Relaxed structures: Ta2ReRu

Films of Ta2ReRu with (110) faces were cut to different thicknesses. Each has the bulk's composition, and bare surfaces. The in-plane lattice was held at the bulk's, and all atoms relaxed.

Ta2ReRu (Fm-3m), relaxed in PBE (Quantum ESPRESSO):
{"group": "Fm-3m", "cell": {"a": 6.372}, "sites": [["Re", "4a", 0, 0, 0], ["Ru", "4b", 0, 0, 0.5], ["Ta", "8c", 0.25, 0.25, 0.25]]}

The (110) surface of Ta2ReRu (Fm-3m), 4.5 Å film, relaxed in PBE (Quantum ESPRESSO):
8
Lattice="4.5056 0 0 0 6.3719 0 0 0 15.2541" pbc="T T F"
Ru 2.253 0 6.634
Ta 0 1.598 6.551
Re 2.253 3.186 6.645
Ta 0 4.774 6.551
Re 0 0 8.609
Ru 0 3.186 8.621
Ta 2.253 1.588 8.703
Ta 2.253 4.784 8.703

The (110) surface of Ta2ReRu (Fm-3m), 6.8 Å film, relaxed in PBE (Quantum ESPRESSO):
12
Lattice="4.5056 0 0 0 6.3719 0 0 0 17.5081" pbc="T T F"
Ta 0 1.611 6.507
Ta 0 4.761 6.507
Ru 2.253 0 6.643
Re 2.253 3.186 6.619
Re 0 0 8.754
Ta 2.253 1.612 8.754
Ru 0 3.186 8.754
Ta 2.253 4.76 8.754
Ru 2.253 0 10.865
Re 2.253 3.186 10.89
Ta 0 1.611 11.002
Ta 0 4.761 11.002

The (110) surface of Ta2ReRu (Fm-3m), 9.0 Å film, relaxed in PBE (Quantum ESPRESSO):
16
Lattice="4.5056 0 0 0 6.3719 0 0 0 19.7622" pbc="T T F"
Ta 0 1.607 6.49
Ta 0 4.765 6.49
Ru 2.253 0 6.648
Re 2.253 3.186 6.641
Re 0 0 8.739
Ta 2.253 1.601 8.721
Ta 2.253 4.771 8.721
Ru 0 3.186 8.763
Ru 2.253 0 10.999
Ta 0 1.585 11.042
Re 2.253 3.186 11.024
Ta 0 4.787 11.042
Re 0 0 13.121
Ru 0 3.186 13.114
Ta 2.253 1.579 13.272
Ta 2.253 4.793 13.272
